Crystal record: Sr2ThS4 (Cmmm)

This crystal was built from Ca2ThTe4 (Cmmm) by replacing Te by S, then replacing Ca by Sr.

We optimised the atoms and lattice with plane-wave r2SCAN in our DFT code, keeping the symmetry. We then ran the hybrid HSE06 (our DFT code) and the hybrid DD-RSH-CAM+SOC (our DFT code) on the result. For comparison we relaxed it with PBEsol (our DFT code).

Computing times, on virtual CPUs of a shared AMD EPYC server
Method | k-points | One run
r2SCAN (our DFT code) | 4×4×6 | 37 s on 1 CPU
PBEsol (our DFT code) | 4×4×6 | 28 s on 1 CPU
MGGAC (VASP) | 4×4×6 | not given
HSE06 (our DFT code) | 2×2×4 | 42 s on 1 CPU
DD-RSH-CAM+SOC (our DFT code) | 2×2×4 | 3.2 min on 2 CPUs
HSE06+BSE (VASP) | 4×4×6 | not given
One run is the wall time to compute the 7-atom cell from scratch, at fixed geometry with those k-points, plus any analysis of its bands, orbitals and charges, which differs between methods. One run of DD-RSH-CAM+SOC (our DFT code) leaves out the run for its permittivity. The time of a method with +BSE in its name includes its semilocal bands and screening, but not the run whose gap it borrows.

The formation energy's elemental references include the S8 molecule. DD-RSH-CAM is a range-separated dielectric-dependent hybrid on PBE, with full exact exchange at short range and a share 1/ε∞ at long range. Its range is here the published mean, and isn't fitted. By the cell's electronic permittivity in r2SCAN, 1/ε∞ is 24.3%.

Property | Method and value
Band gap (eV) | r2SCAN gives 3.00, HSE06 gives 3.51, PBEsol gives 2.45, DD-RSH-CAM+SOC gives 4.29
Formation energy (eV/atom) | r2SCAN gives −2.381, PBEsol gives −2.082
Volume per atom (Å³) | r2SCAN gives 31.35, PBEsol gives 30.27
Mean static permittivity | r2SCAN gives 9.9, PBEsol gives 10.5
Bulk modulus (GPa) | PBEsol gives 38
Harmonic-mean electron mass (m_e) | r2SCAN gives 0.698, PBEsol gives 0.663
Long-wavelength refractive index | r2SCAN gives 2.03, PBEsol gives 2.14
Shear modulus (GPa) | PBEsol gives 24

In r2SCAN the gap is indirect; the valence edge is mainly S p; the conduction edge is mainly Th d and Sr d.

At 0 K, r2SCAN finds no imaginary vibration at the zone centre.

data_Sr2ThS4
_symmetry_space_group_name_H-M 'Cmmm'
_symmetry_Int_Tables_number 65
_cell_length_a 8.556
_cell_length_b 12.083
_cell_length_c 4.244
_cell_angle_alpha 90
_cell_angle_beta 90
_cell_angle_gamma 90
loop_
_atom_site_label
_atom_site_fract_x
_atom_site_fract_y
_atom_site_fract_z
Sr1 0.25 0.25 0
S1 0.2858 0 0
S2 0 0.2692 0.5
Th1 0 0.5 0.5

Sr has 6 S at 3.02 to 3.04 Å; Th has 6 S at 2.79 to 2.80 Å.